Relaxed structures: H2YGaO4

Biaxial strain was applied to H2YGaO4 in the (001) plane. Positive strain is tensile. Indices refer to the conventional cell of the ordered crystal (Pm). The atoms and the rest of the lattice relaxed, so that the only stress is the imposed one.

H2YGaO4 (Pm), -1% biaxial strain in the (001) plane, relaxed in PBE (VASP):
{"group": "Pm", "cell": {"a": 4.637, "b": 3.252, "c": 5.233, "beta": 91.24}, "sites": [["Ga", "1b", 0.2749, 0.5, 0.5028], ["H", "1a", 0.8193, 0, 0.5196], ["H", "1b", 0.1972, 0.5, 0.035], ["O", "1a", 0.0031, 0, 0.6292], ["O", "1a", 0.4968, 0, 0.3763], ["O", "1b", 0.0328, 0.5, 0.1624], ["O", "1b", 0.4596, 0.5, 0.8403], ["Y", "1a", 0.7165, 0, 0.0036]]}

H2YGaO4 (Pm), -2% biaxial strain in the (001) plane, relaxed in PBE (VASP):
{"group": "Pm", "cell": {"a": 4.59, "b": 3.219, "c": 5.277, "beta": 90.87}, "sites": [["Ga", "1b", 0.2739, 0.5, 0.5037], ["H", "1a", 0.815, 0, 0.5195], ["H", "1b", 0.2005, 0.5, 0.0356], ["O", "1a", 0.001, 0, 0.6281], ["O", "1a", 0.4987, 0, 0.3762], ["O", "1b", 0.0341, 0.5, 0.163], ["O", "1b", 0.459, 0.5, 0.8389], ["Y", "1a", 0.7178, 0, 0.0042]]}

H2YGaO4 (Pm), -3% biaxial strain in the (001) plane, relaxed in PBE (VASP):
{"group": "Pm", "cell": {"a": 4.543, "b": 3.186, "c": 5.322, "beta": 90.49}, "sites": [["Ga", "1b", 0.273, 0.5, 0.5046], ["H", "1a", 0.8108, 0, 0.5193], ["H", "1b", 0.2035, 0.5, 0.0361], ["O", "1a", 0.5008, 0, 0.3762], ["O", "1a", 0.9989, 0, 0.6272], ["O", "1b", 0.0355, 0.5, 0.1637], ["O", "1b", 0.4585, 0.5, 0.8375], ["Y", "1a", 0.719, 0, 0.0046]]}

H2YGaO4 (Pm), -3% biaxial strain in the (001) plane, other dimensions held, relaxed in PBE (VASP):
{"group": "Pm", "cell": {"a": 4.543, "b": 3.186, "c": 5.189, "beta": 91.55}, "sites": [["Ga", "1b", 0.2701, 0.5, 0.5031], ["H", "1a", 0.8061, 0, 0.5185], ["H", "1b", 0.2077, 0.5, 0.0313], ["O", "1a", 0.5012, 0, 0.3789], ["O", "1a", 0.9992, 0, 0.6276], ["O", "1b", 0.039, 0.5, 0.1623], ["O", "1b", 0.4547, 0.5, 0.8425], ["Y", "1a", 0.7221, 0, 0.005]]}
